Relaxed structures: MgGeO3

In MgGeO3, a fraction x of the Ge atoms was replaced by Sn. Every composition used one cell of 10 atoms with 2 of these sites, and the atoms and the lattice relaxed.

Mg2SnGeO6 (Cm), relaxed in PBEsol (GPAW):
{"group": "Cm", "cell": {"a": 12.832, "b": 3.144, "c": 6.013, "beta": 102.02}, "sites": [["Ge", "2a", 0.0951, 0, 0.8053], ["Mg", "2a", 0.1441, 0.5, 0.3027], ["Mg", "2a", 0.4145, 0.5, 0.2082], ["O", "2a", 0.0153, 0.5, 0.7569], ["O", "2a", 0.1633, 0, 0.0863], ["O", "2a", 0.1699, 0, 0.587], ["O", "2a", 0.3173, 0.5, 0.4331], ["O", "2a", 0.3492, 0.5, 0.8796], ["O", "2a", 0.4934, 0, 0.2764], ["Sn", "2a", 0.3379, 0, 0.6645]]}
